Tetragonal PtCoNiSi6 from first principles

PtCoNiSi6 was modelled from RuCoNiSi6 (I4mm; itself made from CoSi2 by substitution) by replacing Ru by Pt.

How was it computed?
Structure relaxed by PBE in the program VASP. Relaxed separately: the machine-learned potential MACE-MPA-0.

Computing times, on virtual CPUs of a shared server
Method | k-points | One run
PBE (VASP) | 8×8×8 | 3.6 min on 1 CPU
r2SCAN (VASP) | 8×8×8 | 7.5 min on 2 CPUs
MACE-MPA-0 | n/a | under 1 s on 1 CPU
One run is the wall time to compute the 9-atom cell from scratch, at fixed geometry with those k-points, plus any analysis of its bands, orbitals and charges, which differs between methods.

The density of states is a broadened average over interpolated bands, and can be 20% or more from the value at the Fermi level itself. The properties listed below are for a state with no moment on Co or Ni.

Where are the atoms?
The crystal is tetragonal (I4mm). Its primitive cell in JSON:
{"lattice_angstrom": [[0.0, -3.8509, 0.0], [-3.8509, 0.0, 0.0], [1.9254, -1.9254, -8.5335]], "species": ["Si", "Si", "Si", "Si", "Si", "Si", "Co", "Ni", "Pt"], "fractional": [[0.7406, 0.7594, 0.5188], [0.9277, 0.5723, 0.1445], [0.0814, 0.4186, 0.8373], [0.2406, 0.2594, 0.5188], [0.4277, 0.0723, 0.1445], [0.5814, 0.9186, 0.8373], [0.0052, 0.9948, 0.9896], [0.6622, 0.3378, 0.6756], [0.3332, 0.6668, 0.3335]]}

What does the calculation predict?
Property | Method and value
Formation energy (eV/atom) | PBE gives −0.433, MACE-MPA-0 gives −0.416
Volume per atom (Å³) | PBE gives 14.06, MACE-MPA-0 gives 14.21
Bulk modulus (GPa) | MACE-MPA-0 gives 160
Density of states at E_F (states/eV per atom) | PBE gives 0.16

It has no band gap in PBE.

What is known of its stability?
At 0 K, MACE-MPA-0 finds no imaginary vibration in a supercell of 36 atoms.